Relaxed structures: GaAlAsSb

In GaAlAsSb, every Sb atom was replaced by P or Bi. Each began in the structure of GaAlAsSb, and the atoms and the lattice relaxed within its symmetry.

GaAlAsSb (I212121), relaxed in r2SCAN (VASP):
{"group": "I2_12_12_1", "cell": {"a": 5.92, "b": 5.924, "c": 11.789}, "sites": [["Al", "4b", 0.25, 0.0278, 0], ["As", "4c", 0, 0.25, 0.1253], ["Ga", "4a", 0.2265, 0.5, 0.25], ["Sb", "4c", 0, 0.25, 0.6246]]}

GaAlAsSb (I212121), relaxed in LDA (GPAW):
{"group": "I2_12_12_1", "cell": {"a": 5.858, "b": 5.862, "c": 11.668}, "sites": [["Al", "4b", 0.25, 0.0267, 0], ["As", "4c", 0, 0.25, 0.1255], ["Ga", "4a", 0.2282, 0.5, 0.25], ["Sb", "4c", 0, 0.25, 0.6246]]}

GaAlAsSb (I212121), relaxed in MS2 (VASP):
{"group": "I2_12_12_1", "cell": {"a": 5.9, "b": 5.901, "c": 11.779}, "sites": [["Al", "4b", 0.25, 0.0271, 0], ["As", "4c", 0, 0.25, 0.1254], ["Ga", "4a", 0.2256, 0.5, 0.25], ["Sb", "4c", 0, 0.25, 0.6255]]}

GaAlAsP (I212121), relaxed in r2SCAN (VASP):
{"group": "I2_12_12_1", "cell": {"a": 5.568, "b": 5.569, "c": 11.116}, "sites": [["Al", "4a", 0.2377, 0, 0.25], ["As", "4c", 0, 0.25, 0.6257], ["Ga", "4b", 0.25, 0.4887, 0], ["P", "4c", 0, 0.25, 0.125]]}

GaAlAsBi (I212121), relaxed in r2SCAN (VASP):
{"group": "I2_12_12_1", "cell": {"a": 6.017, "b": 6.023, "c": 11.929}, "sites": [["Al", "4b", 0.25, 0.0375, 0], ["As", "4c", 0, 0.25, 0.1254], ["Bi", "4c", 0, 0.25, 0.6237], ["Ga", "4a", 0.2176, 0.5, 0.25]]}

GaAlAsBi (I212121), relaxed in LDA (GPAW):
{"group": "I2_12_12_1", "cell": {"a": 5.955, "b": 5.962, "c": 11.808}, "sites": [["Al", "4b", 0.25, 0.0373, 0], ["As", "4c", 0, 0.25, 0.1257], ["Bi", "4c", 0, 0.25, 0.624], ["Ga", "4a", 0.2195, 0.5, 0.25]]}

GaAlAsBi (I212121), relaxed in MS2 (VASP):
{"group": "I2_12_12_1", "cell": {"a": 5.982, "b": 6.009, "c": 11.91}, "sites": [["Al", "4a", 0.2121, 0, 0.75], ["As", "4c", 0, 0.25, 0.6242], ["Bi", "4c", 0, 0.25, 0.1253], ["Ga", "4b", 0.25, 0.468, 0.5]]}

GaAlAsBi (I212121), held on the lattice of GaAlAsSb, relaxed in r2SCAN (VASP):
{"group": "I2_12_12_1", "cell": {"a": 5.92, "b": 5.924, "c": 11.789}, "sites": [["Al", "4b", 0.25, 0.038, 0], ["As", "4c", 0, 0.25, 0.1257], ["Bi", "4c", 0, 0.25, 0.6235], ["Ga", "4a", 0.2176, 0.5, 0.25]]}

GaAlAsBi (I212121), held on the lattice of GaAlAsSb, relaxed in PBEsol (VASP):
{"group": "I2_12_12_1", "cell": {"a": 5.91, "b": 5.914, "c": 11.77}, "sites": [["Al", "4b", 0.25, 0.0386, 0], ["As", "4c", 0, 0.25, 0.1263], ["Bi", "4c", 0, 0.25, 0.6236], ["Ga", "4a", 0.2178, 0.5, 0.25]]}
